Relaxed structures: Zr2Ni

Biaxial strain was applied to Zr2Ni in the (001) plane. Positive strain is tensile. The atoms and the rest of the lattice relaxed, so that the only stress is the imposed one.

Zr2Ni (I4/mcm), +1% biaxial strain in the (001) plane, relaxed in PBE (Quantum ESPRESSO):
{"group": "I4/mcm", "cell": {"a": 6.565, "c": 5.183}, "sites": [["Ni", "4a", 0, 0, 0.25], ["Zr", "8h", 0.1627, 0.3373, 0.5]]}

Zr2Ni (I4/mcm), +2% biaxial strain in the (001) plane, relaxed in PBE (Quantum ESPRESSO):
{"group": "I4/mcm", "cell": {"a": 6.63, "c": 5.123}, "sites": [["Ni", "4a", 0, 0, 0.25], ["Zr", "8h", 0.1621, 0.3379, 0.5]]}

Zr2Ni (I4/mcm), +3% biaxial strain in the (001) plane, relaxed in PBE (Quantum ESPRESSO):
{"group": "I4/mcm", "cell": {"a": 6.695, "c": 5.076}, "sites": [["Ni", "4a", 0, 0, 0.25], ["Zr", "8h", 0.1615, 0.3385, 0.5]]}

Zr2Ni (I4/mcm), +3% biaxial strain in the (001) plane, relaxed in r2SCAN (GPAW):
{"group": "I4/mcm", "cell": {"a": 6.662, "c": 5.074}, "sites": [["Ni", "4a", 0, 0, 0.25], ["Zr", "8h", 0.1624, 0.3376, 0.5]]}

Zr2Ni (I4/mcm), +3% biaxial strain in the (001) plane, other dimensions held, relaxed in PBE (Quantum ESPRESSO):
{"group": "I4/mcm", "cell": {"a": 6.695, "c": 5.236}, "sites": [["Ni", "4a", 0, 0, 0.25], ["Zr", "8h", 0.163, 0.337, 0.5]]}
